Relaxed structures: Al4Sb3P

One point defect at a time was put into Al4Sb3P: Al vacancy; P-on-Al antisite; Al interstitial. The perfect cell has 32 atoms. Its lattice was held, and the atoms relaxed.

A neutral Al vacancy in Al4Sb3P (P-43m), 32-atom cell, spin-polarized, relaxed in PBEsol (VASP):
{"group": "R3m", "cell": {"a": 16.939, "c": 10.373}, "sites": [["Al", "9b", 0.0753, 0.1506, 0.671], ["Al", "9b", 0.1671, 0.3342, 0.3194], ["Al", "9b", 0.1765, 0.0882, 0.3342], ["Al", "18c", 0.0107, 0.2496, 0.007], ["P", "3a", 0, 0, 0.7559], ["P", "9b", 0.1669, 0.3338, 0.084], ["Sb", "9b", 0.0835, 0.167, 0.4156], ["Sb", "9b", 0.144, 0.072, 0.0806], ["Sb", "18c", 0.0038, 0.2518, 0.7504]]}

A neutral P-on-Al antisite in Al4Sb3P (P-43m), 32-atom cell, relaxed in PBEsol (VASP):
{"group": "R3m", "cell": {"a": 16.939, "c": 10.373}, "sites": [["Al", "9b", 0.0776, 0.1552, 0.6656], ["Al", "9b", 0.1675, 0.3351, 0.3192], ["Al", "9b", 0.177, 0.0885, 0.3443], ["Al", "18c", 0.0113, 0.2539, 0.0044], ["P", "3a", 0, 0, 0.7279], ["P", "3a", 0, 0, 0.9967], ["P", "9b", 0.0002, 0.5001, 0.7518], ["Sb", "9b", 0.0845, 0.169, 0.4133], ["Sb", "9b", 0.1642, 0.0821, 0.0908], ["Sb", "18c", 0.0026, 0.2511, 0.749]]}

A neutral Al interstitial in Al4Sb3P (P-43m), 32-atom cell, spin-polarized, relaxed in PBEsol (VASP):
{"group": "I-43m", "cell": {"a": 11.978}, "sites": [["Al", "2a", 0, 0, 0], ["Al", "8c", 0.1421, 0.1421, 0.1421], ["Al", "24g", 0.1311, 0.1311, 0.6334], ["P", "8c", 0.2429, 0.2429, 0.7571], ["Sb", "12d", 0, 0.25, 0.5], ["Sb", "12e", 0, 0, 0.2461]]}
